Relaxed structures from a DFT study of Si on As's site in GaAs (F-43m)

They can include metastable forms, forms that only their symmetry keeps from distorting, and reference structures, such as a clean host or a free molecule. Many lattices were held, and may come from another functional.

A supercell with the defect (31 As, 32 Ga and 1 Si atoms, charge -1), relaxed in r2SCAN:
64
Lattice="0 11.3437 0 -11.3437 0 0 0 0 11.3437" pbc="T T T"
Ga -11.298 0.046 0.047
Ga -5.683 -0.001 0
Ga -8.554 2.789 0.047
Ga -2.826 2.835 0
Ga -5.674 5.67 0.007
Ga -0.001 5.66 0
Ga -8.508 8.518 0
Ga -2.835 8.509 0.007
Si -9.925 1.419 1.417
As -4.253 1.418 1.417
As -7.092 4.252 1.404
As -1.415 4.252 1.431
As -9.925 7.09 1.417
As -4.253 7.09 1.417
As -7.092 9.929 1.431
As -1.415 9.929 1.404
Ga -8.555 0.046 2.79
Ga -2.826 -0.001 2.837
Ga -11.298 2.789 2.79
Ga -5.683 2.835 2.837
Ga -8.508 5.66 2.836
Ga -2.835 5.67 2.83
Ga -5.674 8.509 2.83
Ga -0.001 8.518 2.837
As -7.092 1.405 4.251
As -1.415 1.432 4.251
As -9.939 4.252 4.251
As -4.253 4.253 4.252
As -7.091 7.091 4.252
As -1.416 7.09 4.252
As -9.912 9.929 4.251
As -4.254 9.928 4.252
Ga -5.674 0.006 5.671
Ga -0.001 -0.001 5.662
Ga -8.508 2.835 5.662
Ga -2.835 2.829 5.671
Ga -11.338 5.67 5.671
Ga -5.674 5.669 5.67
Ga -8.515 8.509 5.671
Ga -2.834 8.509 5.67
As -9.925 1.418 7.089
As -4.253 1.418 7.089
As -7.091 4.253 7.09
As -1.416 4.253 7.089
As -9.925 7.09 7.089
As -4.253 7.09 7.089
As -7.091 9.928 7.089
As -1.416 9.928 7.09
Ga -8.508 -0.001 8.519
Ga -2.835 0.006 8.51
Ga -5.674 2.829 8.51
Ga -0.001 2.835 8.519
Ga -8.515 5.67 8.51
Ga -2.834 5.669 8.51
Ga -11.338 8.509 8.51
Ga -5.674 8.509 8.51
As -7.091 1.432 9.927
As -1.415 1.405 9.928
As -9.912 4.252 9.928
As -4.254 4.253 9.927
As -7.091 7.09 9.927
As -1.416 7.091 9.927
As -9.938 9.929 9.928
As -4.253 9.928 9.927

A supercell with the defect (107 As, 108 Ga and 1 Si atoms, charge -1), relaxed in r2SCAN:
216
Lattice="0 17.0155 0 -17.0155 0 0 0 0 17.0155" pbc="T T T"
Ga -16.968 0.047 0.044
Ga -5.667 0.002 0.002
Ga -14.227 2.789 0.047
Ga -8.513 2.833 0.003
Ga -2.82 2.837 -0.002
Ga -11.347 5.669 0.009
Ga -5.671 5.671 -0.001
Ga -0.002 5.656 -0.001
Ga -14.182 8.502 0.003
Ga -8.508 8.508 0.001
Ga -2.835 8.507 -0.001
Ga -17.013 11.349 0.002
Ga -11.345 11.344 -0.001
Ga -5.672 11.343 0.001
Ga -14.178 14.195 -0.002
Ga -8.508 14.181 -0.001
Ga -2.833 14.182 0.008
Ga -11.359 17.014 -0.001
Si -15.599 1.416 1.42
As -9.934 1.417 1.419
As -4.246 1.418 1.418
As -12.765 4.251 1.406
As -7.09 4.252 1.418
As -1.417 4.252 1.432
As -15.598 7.081 1.419
As -9.924 7.092 1.418
As -4.257 7.093 1.418
As -12.763 9.925 1.418
As -7.09 9.926 1.418
As -1.417 9.926 1.418
As -15.597 12.769 1.418
As -9.923 12.758 1.418
As -4.257 12.759 1.417
As -12.763 15.598 1.432
As -7.09 15.599 1.418
As -1.415 15.6 1.403
Ga -14.223 0.047 2.789
Ga -8.512 0.002 2.833
Ga -2.818 0 2.836
Ga -16.968 2.792 2.789
Ga -11.359 2.837 2.838
Ga -5.667 2.834 2.833
Ga -14.178 5.656 2.838
Ga -8.509 5.671 2.837
Ga -2.834 5.67 2.828
Ga -17.013 8.503 2.833
Ga -11.345 8.507 2.837
Ga -5.672 8.509 2.835
Ga -14.181 11.349 2.833
Ga -8.506 11.343 2.835
Ga -2.834 11.346 2.836
Ga -11.345 14.181 2.828
Ga -5.67 14.182 2.836
Ga 0 14.197 2.836
As -12.763 1.404 4.253
As -7.09 1.418 4.253
As -1.415 1.433 4.251
As -15.611 4.252 4.253
As -9.927 4.252 4.253
As -4.252 4.254 4.254
As -12.764 7.088 4.253
As -7.089 7.09 4.254
As -1.418 7.088 4.254
As -15.598 9.926 4.253
As -9.926 9.926 4.254
As -4.253 9.926 4.254
As -12.762 12.764 4.254
As -7.09 12.762 4.254
As -1.415 12.764 4.251
As -15.582 15.6 4.251
As -9.928 15.597 4.254
As -4.251 15.6 4.251
Ga -11.345 0.008 5.67
Ga -5.67 0 5.67
Ga 0 0 5.654
Ga -14.178 2.837 5.656
Ga -8.508 2.837 5.671
Ga -2.833 2.828 5.669
Ga -17.007 5.671 5.67
Ga -11.345 5.671 5.671
Ga -5.67 5.67 5.669
Ga -14.179 8.507 5.671
Ga -8.508 8.507 5.671
Ga -2.833 8.506 5.669
Ga -11.346 11.346 5.669
Ga -5.671 11.345 5.671
Ga 0 11.346 5.67
Ga -14.188 14.182 5.669
Ga -8.509 14.182 5.669
Ga -2.834 14.182 5.669
As -15.597 1.418 7.082
As -9.923 1.418 7.093
As -4.257 1.419 7.092
As -12.763 4.252 7.089
As -7.089 4.254 7.09
As -1.418 4.254 7.088
As -15.598 7.093 7.093
As -9.926 7.09 7.09
As -4.253 7.089 7.089
As -12.761 9.926 7.09
As -7.09 9.926 7.09
As -1.418 9.926 7.089
As -15.597 12.759 7.092
As -9.926 12.762 7.089
As -4.253 12.762 7.089
As -12.762 15.597 7.088
As -7.09 15.598 7.089
As -1.415 15.6 7.087
Ga -14.181 0.002 8.503
Ga -8.506 0.001 8.508
Ga -2.834 0 8.506
Ga -17.013 2.834 8.502
Ga -11.345 2.837 8.507
Ga -5.672 2.835 8.508
Ga -14.179 5.671 8.507
Ga -8.508 5.671 8.507
Ga -2.833 5.67 8.506
Ga -11.344 8.507 8.507
Ga -5.671 8.507 8.507
Ga 0.001 8.509 8.508
Ga -14.181 11.343 8.508
Ga -8.508 11.345 8.507
Ga -2.835 11.345 8.507
Ga -11.346 14.182 8.506
Ga -5.671 14.181 8.507
Ga 0 14.182 8.506
As -12.763 1.418 9.926
As -7.09 1.418 9.926
As -1.417 1.418 9.926
As -15.598 4.252 9.926
As -9.926 4.254 9.927
As -4.254 4.254 9.925
As -12.762 7.089 9.927
As -7.09 7.09 9.926
As -1.418 7.09 9.925
As -15.598 9.926 9.926
As -9.926 9.925 9.926
As -4.254 9.926 9.926
As -12.761 12.761 9.925
As -7.09 12.762 9.926
As -1.418 12.762 9.926
As -15.598 15.599 9.926
As -9.926 15.597 9.925
As -4.253 15.598 9.926
Ga -17.013 0.003 11.348
Ga -11.345 -0.001 11.345
Ga -5.672 0.001 11.342
Ga -14.182 2.833 11.349
Ga -8.508 2.834 11.343
Ga -2.835 2.837 11.344
Ga -11.347 5.669 11.346
Ga -5.672 5.671 11.344
Ga -0.001 5.671 11.345
Ga -14.181 8.508 11.343
Ga -8.509 8.507 11.345
Ga -2.835 8.507 11.344
Ga -11.344 11.344 11.344
Ga -5.671 11.345 11.344
Ga 0.001 11.343 11.342
Ga -14.179 14.181 11.344
Ga -8.508 14.18 11.344
Ga -2.833 14.182 11.345
As -15.598 1.417 12.77
As -9.924 1.418 12.759
As -4.257 1.418 12.759
As -12.763 4.253 12.765
As -7.091 4.254 12.762
As -1.417 4.252 12.763
As -15.598 7.092 12.759
As -9.927 7.088 12.763
As -4.254 7.09 12.762
As -12.762 9.925 12.762
As -7.09 9.925 12.762
As -1.418 9.926 12.762
As -15.598 12.758 12.759
As -9.926 12.761 12.762
As -4.253 12.762 12.762
As -12.763 15.599 12.763
As -7.089 15.597 12.762
As -1.418 15.598 12.764
Ga -8.509 -0.001 14.181
Ga -2.834 0.008 14.181
Ga -11.347 2.827 14.183
Ga -5.671 2.837 14.181
Ga -0.002 2.837 14.195
Ga -14.189 5.669 14.183
Ga -8.51 5.669 14.183
Ga -2.835 5.671 14.181
Ga -11.347 8.505 14.183
Ga -5.672 8.507 14.18
Ga -0.001 8.507 14.181
Ga -14.179 11.344 14.181
Ga -8.508 11.344 14.18
Ga -2.833 11.346 14.182
Ga -17.007 14.181 14.181
Ga -11.345 14.181 14.181
Ga -5.67 14.182 14.182
Ga -14.178 17.014 14.195
As -12.765 1.43 15.601
As -7.09 1.418 15.599
As -1.417 1.404 15.599
As -15.585 4.251 15.601
As -9.929 4.253 15.599
As -4.253 4.252 15.599
As -12.763 7.086 15.599
As -7.091 7.089 15.598
As -1.417 7.088 15.599
As -15.598 9.925 15.599
As -9.926 9.925 15.598
As -4.254 9.926 15.597
As -12.763 12.763 15.599
As -7.089 12.761 15.597
As -1.418 12.764 15.597
As -15.611 15.598 15.599
As -9.927 15.599 15.599
As -4.252 15.597 15.597

A supercell with the defect (31 As, 32 Ga and 1 Si atoms, charge -1), relaxed in HSE06 with r2SCAN's correction to the forces for the k-mesh:
64
Lattice="0 11.3332 0 -11.3332 0 0 0 0 11.3332" pbc="T T T"
Ga -11.289 0.045 0.046
Ga -5.678 0 0
Ga -8.544 2.789 0.044
Ga -2.822 2.833 0
Ga -5.668 5.665 0.006
Ga 0 5.655 0
Ga -8.5 8.511 0
Ga -2.832 8.501 0.006
Si -9.916 1.418 1.416
As -4.249 1.417 1.416
As -7.085 4.249 1.403
As -1.414 4.248 1.43
As -9.916 7.084 1.416
As -4.25 7.084 1.417
As -7.085 9.919 1.43
As -1.414 9.919 1.404
Ga -8.546 0.045 2.789
Ga -2.823 -0.001 2.834
Ga -11.289 2.787 2.789
Ga -5.678 2.833 2.833
Ga -8.5 5.655 2.833
Ga -2.832 5.665 2.828
Ga -5.668 8.501 2.828
Ga -0.001 8.51 2.834
As -7.085 1.404 4.247
As -1.415 1.43 4.248
As -9.93 4.248 4.247
As -4.249 4.249 4.248
As -7.084 7.084 4.248
As -1.415 7.083 4.248
As -9.903 9.919 4.248
As -4.25 9.918 4.249
Ga -5.668 0.006 5.666
Ga -0.001 -0.001 5.656
Ga -8.5 2.833 5.656
Ga -2.832 2.827 5.666
Ga -11.327 5.665 5.666
Ga -5.669 5.664 5.665
Ga -8.506 8.501 5.666
Ga -2.832 8.502 5.665
As -9.916 1.417 7.083
As -4.25 1.417 7.083
As -7.084 4.249 7.083
As -1.415 4.249 7.083
As -9.916 7.084 7.083
As -4.25 7.083 7.083
As -7.084 9.918 7.083
As -1.415 9.918 7.084
Ga -8.5 0 8.511
Ga -2.832 0.006 8.502
Ga -5.668 2.827 8.501
Ga 0 2.833 8.511
Ga -8.506 5.665 8.501
Ga -2.831 5.664 8.502
Ga -11.327 8.501 8.502
Ga -5.669 8.502 8.502
As -7.084 1.43 9.918
As -1.414 1.404 9.918
As -9.903 4.249 9.918
As -4.25 4.249 9.918
As -7.084 7.083 9.918
As -1.415 7.084 9.918
As -9.929 9.919 9.918
As -4.249 9.918 9.918

A supercell with the defect (31 As, 32 Ga and 1 Si atoms, charge -1), relaxed in PBEsol with r2SCAN's correction to the forces for the k-mesh:
64
Lattice="0 11.3667 0 -11.3667 0 0 0 0 11.3667" pbc="T T T"
Ga -11.32 0.046 0.046
Ga -5.695 -0.001 0
Ga -8.571 2.795 0.046
Ga -2.831 2.841 0.001
Ga -5.685 5.682 0.007
Ga -0.001 5.671 0.001
Ga -8.526 8.536 0.001
Ga -2.841 8.526 0.007
Si -9.945 1.421 1.42
As -4.263 1.421 1.421
As -7.108 4.259 1.406
As -1.417 4.259 1.435
As -9.946 7.104 1.421
As -4.262 7.105 1.42
As -7.108 9.95 1.435
As -1.416 9.95 1.405
Ga -8.571 0.047 2.795
Ga -2.83 0 2.842
Ga -11.321 2.795 2.796
Ga -5.695 2.841 2.842
Ga -8.526 5.671 2.842
Ga -2.841 5.682 2.836
Ga -5.685 8.526 2.836
Ga 0 8.537 2.842
As -7.108 1.406 4.259
As -1.416 1.437 4.258
As -9.96 4.259 4.259
As -4.262 4.261 4.26
As -7.106 7.105 4.26
As -1.418 7.105 4.26
As -4.262 9.948 4.26
As -9.93 9.951 4.258
Ga -5.685 0.006 5.682
Ga 0 0 5.672
Ga -8.526 2.841 5.673
Ga -2.841 2.835 5.683
Ga -11.361 5.682 5.683
Ga -5.686 5.681 5.682
Ga -8.532 8.526 5.682
Ga -2.84 8.527 5.681
As -9.946 1.421 7.104
As -4.262 1.421 7.104
As -7.106 4.261 7.104
As -1.419 4.261 7.103
As -9.945 7.105 7.104
As -4.262 7.105 7.104
As -7.105 9.948 7.103
As -1.418 9.948 7.104
Ga -8.525 -0.001 8.537
Ga -2.841 0.006 8.526
Ga -5.685 2.835 8.527
Ga -0.001 2.841 8.537
Ga -8.532 5.682 8.527
Ga -2.84 5.681 8.528
Ga -11.361 8.526 8.526
Ga -5.686 8.527 8.528
As -7.107 1.436 9.949
As -1.417 1.406 9.949
As -9.931 4.259 9.949
As -4.263 4.261 9.947
As -7.106 7.104 9.947
As -1.419 7.105 9.947
As -9.96 9.949 9.949
As -4.262 9.948 9.947
